Computed properties of Y3BiCl12 (Im-3m)

This crystal was modelled from ScF3 (R32) by replacing Sc by Bi, then replacing F by Cl, then replacing 75% of the Bi by Y in an ordered pattern.

Method
Structure relaxed by r2SCAN in the program VASP. Also run on that structure: the hybrid HSE06@PBE (GPAW). Relaxed separately: PBEsol (Quantum ESPRESSO) and the machine-learned potential PET-MAD-S 1.6.

Computing times, on virtual CPUs of a shared server
Method | k-points | One run
r2SCAN (VASP) | 4×4×4 | not given
r2SCAN (GPAW) | 4×4×4 | 10 min on 8 CPUs
PBEsol (Quantum ESPRESSO) | 4×4×4 | not given
HSE06@PBE (GPAW) | 2×2×2 | 76 s on 6 CPUs
PET-MAD-S 1.6 | n/a | under 1 s on 1 CPU
One run is the wall time to compute the 16-atom cell from scratch, at fixed geometry with those k-points, plus any analysis of its bands, orbitals and charges, which differs between methods.

A machine-learned potential finds that this structure, once disturbed, distorts and gains at least 36 meV per atom. The HSE06@PBE k-mesh misses a band edge, which was reached by a step of 0.20 eV along the r2SCAN bands. Spin-orbit coupling is left out of the properties listed below, though the crystal holds Bi.

Properties
Property | Method and value
Band gap (eV) | r2SCAN gives 4.27, HSE06@PBE gives 4.91, PBEsol gives 3.67
Formation energy (eV/atom) | r2SCAN gives −2.166, PBEsol gives −1.952, PET-MAD-S 1.6 gives −2.192
Volume per atom (Å³) | r2SCAN gives 37.17, PBEsol gives 36.41, PET-MAD-S 1.6 gives 37.41
Bulk modulus (GPa) | PET-MAD-S 1.6 gives 38
Harmonic-mean electron mass (m_e) | r2SCAN gives 0.519
Shear modulus (GPa) | PET-MAD-S 1.6 gives 14

In r2SCAN the valence edge is mainly Cl p; the conduction edge is mainly Bi p and Y d.

Stability
At 0 K, local-orbital LDA in the program SIESTA finds it unstable, with imaginary vibration at the zone centre (down to 56i cm⁻¹).

Structure
Cubic, Im-3m (No. 229), with a = 10.596 Å
Cl 12e (0, 0, 0.2536), 12d (0, 1/4, 1/2)
Y 6b (0, 0, 1/2)
Bi 2a (0, 0, 0)

Y has 6 Cl at 2.61 to 2.65 Å; Bi has 6 Cl at 2.69 Å.